Relaxed structures: LiInSe2

Films of LiInSe2 with (010) faces were cut to different thicknesses. Each has the bulk's composition, and bare surfaces. Indices refer to the conventional cell of the ordered crystal (Pna21). On the hexagonal axes of the simpler crystal in which Li and In aren't told apart, (010) is of the type {11-20}. The in-plane lattice was held at the bulk's, and all atoms relaxed.

LiInSe2 (Pna21), relaxed in PBE (GPAW):
{"group": "Pna2_1", "cell": {"a": 7.326, "b": 8.556, "c": 6.924}, "sites": [["In", "4a", 0.0792, 0.1257, 0.9982], ["Li", "4a", 0.088, 0.6234, 0.9998], ["Se", "4a", 0.08, 0.1299, 0.6186], ["Se", "4a", 0.0837, 0.6217, 0.6262]]}

The (010) surface of LiInSe2 (Pna21), 4.3 Å film, relaxed in PBE (GPAW):
8
Lattice="6.924 0 0 0 7.3262 0 0 0 15.1946" pbc="T T F"
Se 5.993 4.166 6.22
Se 2.412 6.801 6.51
In 3.753 4.684 7.118
Li 0.01 6.236 7.295
Li 0.01 2.572 7.9
In 3.753 1.021 8.077
Se 2.412 3.138 8.685
Se 5.993 0.503 8.975

The (010) surface of LiInSe2 (Pna21), 8.6 Å film, relaxed in PBE (GPAW):
16
Lattice="6.924 0 0 0 7.3262 0 0 0 19.4723" pbc="T T F"
Se 6.064 3.977 6.237
Se 2.573 6.712 6.498
Li 0.076 6.205 6.872
In 3.81 4.522 7.074
Li 6.804 3.033 8.457
Se 6.043 0.542 8.591
In 3.399 0.602 8.66
Se 2.488 3.069 8.778
Se 5.95 4.257 10.694
In 6.861 6.724 10.812
Se 2.581 6.784 10.881
Li 3.342 4.293 11.015
In 0.348 2.804 12.398
Li 3.538 1.121 12.6
Se 6.035 0.614 12.974
Se 2.602 3.349 13.235

The (010) surface of LiInSe2 (Pna21), 12.8 Å film, relaxed in PBE (GPAW):
24
Lattice="6.924 0 0 0 7.3262 0 0 0 23.7501" pbc="T T F"
Se 6.125 4.019 6.275
Se 2.611 6.758 6.467
Li 0.124 6.253 6.897
In 3.845 4.566 7.03
Li 6.819 3.074 8.519
In 3.421 0.643 8.641
Se 6.061 0.588 8.615
Se 2.502 3.101 8.705
Se 5.999 4.299 10.739
Li 3.397 4.331 10.836
Se 2.579 6.774 10.824
In 6.867 6.783 10.835
Li 3.397 0.668 12.914
Se 2.579 3.111 12.926
In 6.867 3.12 12.915
Se 5.999 0.636 13.011
Se 2.502 6.764 15.045
In 3.421 4.306 15.109
Se 6.061 4.251 15.135
Li 6.819 6.737 15.231
In 3.845 0.903 16.72
Li 0.124 2.59 16.853
Se 2.611 3.095 17.283
Se 6.125 0.356 17.475
